Relaxed structures: Ag2Zn

Biaxial strain was applied to Ag2Zn in the (100) plane. Positive strain is tensile. Indices refer to the conventional cell of the ordered crystal (Fmmm). On the tetragonal axes of the simpler crystal in which Zn and Ag aren't told apart, (100) is of the type {110}. The atoms and the rest of the lattice relaxed, so that the only stress is the imposed one.

Ag2Zn (I4/mmm), relaxed in r2SCAN (our DFT code):
{"group": "I4/mmm", "cell": {"a": 2.883, "c": 11.643}, "sites": [["Ag", "4e", 0, 0, 0.3408], ["Zn", "2a", 0, 0, 0]]}

Ag2Zn (I4/mmm), relaxed in PBEsol (our DFT code):
{"group": "I4/mmm", "cell": {"a": 2.86, "c": 11.502}, "sites": [["Ag", "4e", 0, 0, 0.3405], ["Zn", "2a", 0, 0, 0]]}

Ag2Zn (I4/mmm), relaxed in HSE06 (our DFT code):
{"group": "I4/mmm", "cell": {"a": 2.927, "c": 11.652}, "sites": [["Ag", "4e", 0, 0, 0.1597], ["Zn", "2b", 0, 0, 0.5]]}

Ag2Zn (I4/mmm), relaxed in HSE12s (our DFT code):
{"group": "I4/mmm", "cell": {"a": 2.931, "c": 11.727}, "sites": [["Ag", "4e", 0, 0, 0.16], ["Zn", "2b", 0, 0, 0.5]]}

Ag2Zn (I4/mmm), relaxed in optB88-vdW (CP2K):
{"group": "I4/mmm", "cell": {"a": 2.967, "c": 11.679}, "sites": [["Ag", "4e", 0, 0, 0.1595], ["Zn", "2b", 0, 0, 0.5]]}

Ag2Zn (I4/mmm), -1.2% biaxial strain in the (100) plane, relaxed in r2SCAN (our DFT code):
{"group": "Fmmm", "cell": {"a": 4.03, "b": 4.152, "c": 11.5}, "sites": [["Ag", "8i", 0, 0, 0.3409], ["Zn", "4a", 0, 0, 0]]}

Ag2Zn (I4/mmm), -1.2% biaxial strain in the (100) plane, relaxed in PBEsol (our DFT code):
{"group": "Fmmm", "cell": {"a": 3.995, "b": 4.113, "c": 11.385}, "sites": [["Ag", "8i", 0, 0, 0.3406], ["Zn", "4a", 0, 0, 0]]}

Ag2Zn (I4/mmm), -1.2% biaxial strain in the (100) plane, relaxed in HSE06 (our DFT code):
{"group": "Fmmm", "cell": {"a": 4.09, "b": 4.218, "c": 11.512}, "sites": [["Ag", "8i", 0, 0, 0.3403], ["Zn", "4a", 0, 0, 0]]}

Ag2Zn (I4/mmm), -1.2% biaxial strain in the (100) plane, relaxed in HSE12s (our DFT code):
{"group": "Fmmm", "cell": {"a": 4.096, "b": 4.219, "c": 11.584}, "sites": [["Ag", "8i", 0, 0, 0.34], ["Zn", "4a", 0, 0, 0]]}

Ag2Zn (I4/mmm), -1.2% biaxial strain in the (100) plane, relaxed in optB88-vdW (CP2K):
{"group": "Fmmm", "cell": {"a": 4.145, "b": 4.267, "c": 11.541}, "sites": [["Ag", "8i", 0, 0, 0.3406], ["Zn", "4a", 0, 0, 0]]}

Ag2Zn (I4/mmm), +1.2% biaxial strain in the (100) plane, relaxed in r2SCAN (our DFT code):
{"group": "Fmmm", "cell": {"a": 4.007, "b": 4.128, "c": 11.779}, "sites": [["Ag", "8i", 0, 0, 0.3406], ["Zn", "4a", 0, 0, 0]]}

Ag2Zn (I4/mmm), +1.2% biaxial strain in the (100) plane, relaxed in PBEsol (our DFT code):
{"group": "Fmmm", "cell": {"a": 3.971, "b": 4.092, "c": 11.662}, "sites": [["Ag", "8i", 0, 0, 0.3403], ["Zn", "4a", 0, 0, 0]]}

Ag2Zn (I4/mmm), +1.2% biaxial strain in the (100) plane, relaxed in HSE06 (our DFT code):
{"group": "Fmmm", "cell": {"a": 4.068, "b": 4.189, "c": 11.791}, "sites": [["Ag", "8i", 0, 0, 0.3401], ["Zn", "4a", 0, 0, 0]]}

Ag2Zn (I4/mmm), +1.2% biaxial strain in the (100) plane, relaxed in HSE12s (our DFT code):
{"group": "Fmmm", "cell": {"a": 4.074, "b": 4.195, "c": 11.866}, "sites": [["Ag", "8i", 0, 0, 0.3398], ["Zn", "4a", 0, 0, 0]]}

Ag2Zn (I4/mmm), +1.2% biaxial strain in the (100) plane, relaxed in optB88-vdW (CP2K):
{"group": "Fmmm", "cell": {"a": 4.12, "b": 4.246, "c": 11.821}, "sites": [["Ag", "8i", 0, 0, 0.3403], ["Zn", "4a", 0, 0, 0]]}

Ag2Zn (I4/mmm), +2.4% biaxial strain in the (100) plane, relaxed in r2SCAN (our DFT code):
{"group": "Fmmm", "cell": {"a": 3.93, "b": 4.176, "c": 11.919}, "sites": [["Ag", "8i", 0, 0, 0.3406], ["Zn", "4a", 0, 0, 0]]}

Ag2Zn (I4/mmm), +2.4% biaxial strain in the (100) plane, relaxed in PBEsol (our DFT code):
{"group": "Fmmm", "cell": {"a": 3.894, "b": 4.141, "c": 11.8}, "sites": [["Ag", "8i", 0, 0, 0.3402], ["Zn", "4a", 0, 0, 0]]}

Ag2Zn (I4/mmm), +2.4% biaxial strain in the (100) plane, relaxed in HSE06 (our DFT code):
{"group": "Fmmm", "cell": {"a": 3.986, "b": 4.239, "c": 11.931}, "sites": [["Ag", "8i", 0, 0, 0.3399], ["Zn", "4a", 0, 0, 0]]}

Ag2Zn (I4/mmm), +2.4% biaxial strain in the (100) plane, relaxed in HSE12s (our DFT code):
{"group": "Fmmm", "cell": {"a": 3.993, "b": 4.245, "c": 12.007}, "sites": [["Ag", "8i", 0, 0, 0.3396], ["Zn", "4a", 0, 0, 0]]}

Ag2Zn (I4/mmm), +2.4% biaxial strain in the (100) plane, relaxed in optB88-vdW (CP2K):
{"group": "Fmmm", "cell": {"a": 4.039, "b": 4.296, "c": 11.961}, "sites": [["Ag", "8i", 0, 0, 0.3401], ["Zn", "4a", 0, 0, 0]]}

Ag2Zn (I4/mmm), +2.4% biaxial strain in the (100) plane, other dimensions held, relaxed in r2SCAN (our DFT code):
{"group": "Fmmm", "cell": {"a": 4.078, "b": 4.176, "c": 11.919}, "sites": [["Ag", "8i", 0, 0, 0.3407], ["Zn", "4a", 0, 0, 0]]}

Ag2Zn (I4/mmm), +2.4% biaxial strain in the (100) plane, other dimensions held, relaxed in PBEsol (our DFT code):
{"group": "Fmmm", "cell": {"a": 4.039, "b": 4.141, "c": 11.8}, "sites": [["Ag", "8i", 0, 0, 0.3403], ["Zn", "4a", 0, 0, 0]]}

Ag2Zn (I4/mmm), +2.4% biaxial strain in the (100) plane, other dimensions held, relaxed in HSE06 (our DFT code):
{"group": "Fmmm", "cell": {"a": 4.139, "b": 4.239, "c": 11.931}, "sites": [["Ag", "8i", 0, 0, 0.3401], ["Zn", "4a", 0, 0, 0]]}

Ag2Zn (I4/mmm), +2.4% biaxial strain in the (100) plane, other dimensions held, relaxed in HSE12s (our DFT code):
{"group": "Fmmm", "cell": {"a": 4.145, "b": 4.245, "c": 12.007}, "sites": [["Ag", "8i", 0, 0, 0.3398], ["Zn", "4a", 0, 0, 0]]}

Ag2Zn (I4/mmm), +2.4% biaxial strain in the (100) plane, other dimensions held, relaxed in optB88-vdW (CP2K):
{"group": "Fmmm", "cell": {"a": 4.196, "b": 4.296, "c": 11.961}, "sites": [["Ag", "8i", 0, 0, 0.3402], ["Zn", "4a", 0, 0, 0]]}
